Relaxed structures: RuAl

In RuAl, a fraction x of the Al atoms was replaced by Ga. Every composition used one cell of 8 atoms with 4 of these sites, and the atoms and the lattice relaxed.

Ru4Al3Ga (Im-3m), relaxed in PBEsol (VASP):
{"group": "Im-3m", "cell": {"a": 5.958}, "sites": [["Al", "6b", 0, 0, 0.5], ["Ga", "2a", 0, 0, 0], ["Ru", "8c", 0.25, 0.25, 0.25]]}

Ru4Al3Ga (Im-3m), relaxed in LDA (GPAW):
{"group": "Im-3m", "cell": {"a": 5.917}, "sites": [["Al", "6b", 0, 0, 0.5], ["Ga", "2a", 0, 0, 0], ["Ru", "8c", 0.25, 0.25, 0.25]]}

Ru2AlGa (P4/mmm), relaxed in r2SCAN (VASP):
{"group": "P4/mmm", "cell": {"a": 4.228, "c": 2.993}, "sites": [["Al", "1b", 0, 0, 0.5], ["Ga", "1d", 0.5, 0.5, 0.5], ["Ru", "2f", 0, 0.5, 0]]}

Ru2AlGa (P4/mmm), relaxed in PBEsol (VASP):
{"group": "P4/mmm", "cell": {"a": 4.215, "c": 2.985}, "sites": [["Al", "1b", 0, 0, 0.5], ["Ga", "1d", 0.5, 0.5, 0.5], ["Ru", "2f", 0, 0.5, 0]]}

Ru2AlGa (P4/mmm), relaxed in LDA (GPAW):
{"group": "P4/mmm", "cell": {"a": 4.187, "c": 2.963}, "sites": [["Al", "1b", 0, 0, 0.5], ["Ga", "1d", 0.5, 0.5, 0.5], ["Ru", "2f", 0, 0.5, 0]]}

Ru2AlGa (P4/mmm), relaxed in r2SCAN-L (VASP):
{"group": "P4/mmm", "cell": {"a": 4.243, "c": 3.002}, "sites": [["Al", "1b", 0, 0, 0.5], ["Ga", "1d", 0.5, 0.5, 0.5], ["Ru", "2f", 0, 0.5, 0]]}

Ru2AlGa (P4/mmm), relaxed in revTPSS (VASP):
{"group": "P4/mmm", "cell": {"a": 4.218, "c": 2.986}, "sites": [["Al", "1b", 0, 0, 0.5], ["Ga", "1d", 0.5, 0.5, 0.5], ["Ru", "2f", 0, 0.5, 0]]}

Ru4AlGa3 (Im-3m), relaxed in PBEsol (VASP):
{"group": "Im-3m", "cell": {"a": 5.972}, "sites": [["Al", "2a", 0, 0, 0], ["Ga", "6b", 0, 0, 0.5], ["Ru", "8c", 0.25, 0.25, 0.25]]}

Ru4AlGa3 (Im-3m), relaxed in LDA (GPAW):
{"group": "Im-3m", "cell": {"a": 5.929}, "sites": [["Al", "2a", 0, 0, 0], ["Ga", "6b", 0, 0, 0.5], ["Ru", "8c", 0.25, 0.25, 0.25]]}

RuGa (Pm-3m), relaxed in r2SCAN-L (VASP):
{"group": "Pm-3m", "cell": {"a": 3.013}, "sites": [["Ga", "1b", 0.5, 0.5, 0.5], ["Ru", "1a", 0, 0, 0]]}
